Relaxed structures: Cd3SeTe2

One point defect at a time was put into Cd3SeTe2: Se-on-Te antisite (site 1 of 3); Te vacancy (site 3 of 3). The perfect cell has 24 atoms. Its lattice was held, and the atoms relaxed.

Cd3SeTe2 (P2), relaxed in HSE06:
{"group": "P2", "cell": {"a": 6.428, "b": 6.422, "c": 10.151, "beta": 108.46}, "sites": [["Cd", "1b", 0, 0.2708, 0.5], ["Cd", "1d", 0.5, 0.7292, 0.5], ["Cd", "2e", 0.1535, 0.7431, 0.8253], ["Cd", "2e", 0.3281, 0.2569, 0.1747], ["Se", "2e", 0.1682, 0.5, 0.3364], ["Te", "1a", 0, 0, 0], ["Te", "1c", 0.5, 0.5, 0], ["Te", "2e", 0.3306, 0, 0.6612]]}

Cd3SeTe2 (P2), relaxed in PBEsol (doubtful: it relaxed to a cell whose proportions differ from the given one's by over 8%):
{"group": "P2", "cell": {"a": 6.36, "b": 6.352, "c": 10.038, "beta": 108.47}, "sites": [["Cd", "1b", 0, 0.2716, 0.5], ["Cd", "1d", 0.5, 0.7285, 0.5], ["Cd", "2e", 0.1536, 0.7433, 0.8252], ["Cd", "2e", 0.3284, 0.2566, 0.1747], ["Se", "2e", 0.1681, 0.5, 0.336], ["Te", "1a", 0, 0, 0], ["Te", "1c", 0.5, 0.5, 0], ["Te", "2e", 0.3303, 0, 0.6608]]}

Cd3SeTe2 (started in P2), relaxed in r2SCAN:
{"group": "C222", "cell": {"a": 6.423, "b": 19.235, "c": 6.413}, "sites": [["Cd", "4k", 0.25, 0.25, 0.2716], ["Cd", "8l", 0.2408, 0.0874, 0.7431], ["Se", "4h", 0, 0.1681, 0.5], ["Te", "2a", 0, 0, 0], ["Te", "2c", 0, 0.5, 0.5], ["Te", "4g", 0, 0.3304, 0]]}

A neutral Se-on-Te antisite (site 1 of 3) in Cd3SeTe2 (P2), 24-atom cell, relaxed in HSE06:
24
Lattice="6.4281 0 6.4223 -6.4281 0 6.4223 3.214 -9.6286 0" pbc="T T T"
Cd 1.677 -7.956 1.645
Cd 1.557 -1.718 1.669
Te -0.003 -9.6 3.238
Se 3.213 -6.383 3.21
Se 0.003 -3.272 3.242
Cd 4.882 -1.682 4.743
Cd 4.761 -7.945 4.767
Cd 1.556 -4.886 4.764
Cd -1.545 -1.681 4.772
Cd -1.603 -7.875 4.851
Te 3.187 -9.595 6.426
Se -0.001 -6.364 6.422
Te 6.429 -6.365 6.423
Te -3.191 -3.29 6.423
Te 3.191 -3.25 6.422
Te -6.399 -0.01 6.419
Cd 1.594 -7.865 8.003
Cd -1.548 -4.893 8.089
Cd 1.534 -1.646 8.085
Cd 4.808 -4.81 8.161
Te 0.003 -9.606 9.606
Se 3.214 -6.401 9.634
Se -0.004 -3.264 9.602
Cd 1.611 -4.815 11.096

A neutral Se-on-Te antisite (site 1 of 3) in Cd3SeTe2 (P2), 24-atom cell, relaxed in PBEsol (doubtful: it relaxed to a cell whose proportions differ from the given one's by over 8%):
24
Lattice="6.3597 0 6.352 -6.3597 0 6.352 3.1798 -9.5209 0" pbc="T T T"
Cd 1.66 -7.868 1.624
Cd 1.541 -1.703 1.651
Te -0.003 -9.49 3.203
Se 3.179 -6.314 3.175
Se 0.004 -3.236 3.209
Cd 4.711 -7.857 4.716
Cd 1.541 -4.834 4.71
Cd -1.53 -1.663 4.719
Cd 4.829 -1.663 4.691
Cd -1.585 -7.785 4.8
Te -6.329 -0.013 6.348
Te 3.151 -9.486 6.356
Se -0.001 -6.29 6.352
Te 6.361 -6.29 6.353
Te -3.157 -3.256 6.352
Te 3.156 -3.213 6.352
Cd 1.575 -7.774 7.915
Cd -1.532 -4.84 8.004
Cd 1.517 -1.624 7.997
Cd 4.755 -4.754 8.075
Te 0.003 -9.499 9.5
Se 3.181 -6.335 9.528
Se -0.005 -3.225 9.495
Cd 1.594 -4.76 10.97

A neutral Se-on-Te antisite (site 1 of 3) in Cd3SeTe2 (P2), 24-atom cell, relaxed in r2SCAN:
24
Lattice="6.4233 0 6.4126 -6.4233 0 6.4126 3.2116 -9.6174 0" pbc="T T T"
Cd 1.678 -7.946 1.641
Cd 1.558 -1.722 1.667
Te -0.003 -9.586 3.235
Se 3.211 -6.376 3.205
Se 0.004 -3.27 3.239
Cd 4.878 -1.683 4.735
Cd -1.602 -7.862 4.845
Cd 4.757 -7.935 4.76
Cd 1.554 -4.885 4.754
Cd -1.543 -1.68 4.763
Te 3.182 -9.581 6.417
Se -0.001 -6.355 6.412
Te 6.424 -6.353 6.413
Te -3.186 -3.291 6.413
Te 3.185 -3.248 6.412
Te -6.393 -0.013 6.409
Cd 1.592 -7.85 7.991
Cd -1.545 -4.891 8.081
Cd 1.531 -1.641 8.074
Cd 4.803 -4.802 8.153
Te 0.003 -9.594 9.59
Se 3.212 -6.396 9.62
Se -0.005 -3.26 9.586
Cd 1.61 -4.808 11.074

A neutral Te vacancy (site 3 of 3) in Cd3SeTe2 (P2), 24-atom cell, relaxed in HSE06:
23
Lattice="6.4281 0 6.4223 -6.4281 0 6.4223 3.214 -9.6286 0" pbc="T T T"
Cd 2.277 -8.562 1.565
Cd 0.937 -1.067 1.565
Se 3.224 -6.453 3.264
Se -0.01 -3.176 3.264
Cd -1.373 -7.663 4.443
Cd 4.587 -1.966 4.443
Cd 1.607 -4.814 4.664
Cd 4.871 -7.842 4.878
Cd -1.657 -1.786 4.878
Te 0 0 6.387
Te -0.06 -6.305 6.479
Te 3.274 -3.324 6.479
Te 6.714 -6.608 6.615
Te -3.5 -3.02 6.615
Cd 1.701 -7.949 8.062
Cd 1.513 -1.679 8.062
Cd 5.037 -4.872 8.153
Cd -1.823 -4.757 8.153
Te -0.016 -9.566 9.617
Se 3.203 -6.301 9.612
Se 0.011 -3.327 9.612
Te 3.23 -0.063 9.617
Cd 1.607 -4.814 11.286

A neutral Te vacancy (site 3 of 3) in Cd3SeTe2 (P2), 24-atom cell, relaxed in PBEsol (doubtful: it relaxed to a cell whose proportions differ from the given one's by over 8%):
23
Lattice="6.3597 0 6.352 -6.3597 0 6.352 3.1798 -9.5209 0" pbc="T T T"
Cd 2.264 -8.465 1.522
Cd 0.916 -1.055 1.522
Se 3.178 -6.397 3.22
Se 0.002 -3.124 3.22
Cd -1.361 -7.585 4.407
Cd 4.54 -1.935 4.407
Cd 1.59 -4.76 4.611
Cd 4.825 -7.754 4.823
Cd -1.645 -1.767 4.823
Te 0 0 6.311
Te -0.068 -6.214 6.421
Te 3.247 -3.307 6.421
Te 6.662 -6.556 6.555
Te -3.483 -2.965 6.555
Cd 1.676 -7.858 7.97
Cd 1.503 -1.663 7.97
Cd 4.998 -4.838 8.081
Cd -1.818 -4.683 8.081
Te -0.04 -9.468 9.491
Se 3.16 -6.23 9.511
Se 0.02 -3.291 9.511
Te 3.219 -0.053 9.491
Cd 1.59 -4.76 11.169

A neutral Te vacancy (site 3 of 3) in Cd3SeTe2 (P2), 24-atom cell, relaxed in r2SCAN:
23
Lattice="6.4233 0 6.4126 -6.4233 0 6.4126 3.2116 -9.6174 0" pbc="T T T"
Cd 2.285 -8.561 1.541
Cd 0.927 -1.057 1.541
Se 3.21 -6.457 3.256
Se 0.002 -3.161 3.256
Cd -1.375 -7.66 4.442
Cd 4.587 -1.958 4.442
Cd 1.606 -4.809 4.655
Cd 4.867 -7.827 4.871
Cd -1.655 -1.791 4.871
Te 0 0 6.376
Te -0.07 -6.287 6.475
Te 3.282 -3.33 6.475
Te 6.721 -6.61 6.61
Te -3.51 -3.007 6.61
Cd 1.698 -7.934 8.049
Cd 1.514 -1.683 8.049
Cd 5.049 -4.874 8.153
Cd -1.838 -4.743 8.153
Te -0.023 -9.555 9.598
Se 3.2 -6.29 9.599
Se 0.012 -3.327 9.599
Te 3.235 -0.062 9.598
Cd 1.606 -4.809 11.268
